Relaxed structures: Cu2GeSe3

In Cu2GeSe3, every Se atom was replaced by S or Te. Each began in the structure of Cu2GeSe3, and the atoms and the lattice relaxed within its symmetry.

Cu2GeTe3 (Cc), relaxed in PBEsol (GPAW):
{"group": "Cc", "cell": {"a": 7.257, "b": 12.585, "c": 7.293, "beta": 109.38}, "sites": [["Cu", "4a", 0.482, 0.2484, 0.9943], ["Cu", "4a", 0.497, 0.4168, 0.4987], ["Ge", "4a", 0.4773, 0.0866, 0.4815], ["Te", "4a", 0.0948, 0.0851, 0.3664], ["Te", "4a", 0.1141, 0.2446, 0.8605], ["Te", "4a", 0.1243, 0.4104, 0.3745]]}

Cu2GeS3 (Cc), held on the lattice of Cu2GeSe3, relaxed in PBEsol (GPAW):
{"group": "Cc", "cell": {"a": 6.758, "b": 11.764, "c": 6.809, "beta": 109.33}, "sites": [["Cu", "4a", 0.0003, 0.0834, 0.9966], ["Cu", "4a", 0.4845, 0.2519, 0.9977], ["Ge", "4a", 0.4739, 0.0876, 0.4785], ["S", "4a", 0.109, 0.2526, 0.8687], ["S", "4a", 0.1106, 0.0847, 0.3701], ["S", "4a", 0.1112, 0.4168, 0.3643]]}
